Relaxed structures: ZnTe

In ZnTe, one Te atom in 16 was replaced by Cl or Sb. All runs used one cell of 32 atoms, in which the atoms and the lattice relaxed.

Cl substituting for Te in ZnTe (F-43m), 1 in 16, relaxed in PBE (VASP):
{"group": "I-43m", "cell": {"a": 12.382}, "sites": [["Cl", "2a", 0, 0, 0], ["Te", "6b", 0, 0, 0.5], ["Te", "24g", 0.0017, 0.2491, 0.2491], ["Zn", "8c", 0.1286, 0.1286, 0.8714], ["Zn", "24g", 0.1239, 0.3747, 0.6253]]}
